Relaxed structures: TlAlF4

The crystal structure of TlAlF4 was changed from I4/mcm to P4/mmm or C2/c. The composition was held, and the atoms and the lattice relaxed within each structure's symmetry.

TlAlF4 (I4/mcm), relaxed in PBEsol (VASP):
{"group": "I4/mcm", "cell": {"a": 5.088, "c": 12.703}, "sites": [["Al", "4c", 0, 0, 0], ["F", "8f", 0, 0, 0.1404], ["F", "8h", 0.2024, 0.2976, 0.5], ["Tl", "4b", 0, 0.5, 0.25]]}

TlAlF4 (C2/c), relaxed in PBEsol (VASP):
{"group": "C2/c", "cell": {"a": 13.568, "b": 5.064, "c": 5.094, "beta": 111.39}, "sites": [["Al", "4d", 0.25, 0.25, 0.5], ["F", "8f", 0.1116, 0.1859, 0.3553], ["F", "8f", 0.2286, 0.4595, 0.7687], ["Tl", "4e", 0, 0.2618, 0.75]]}
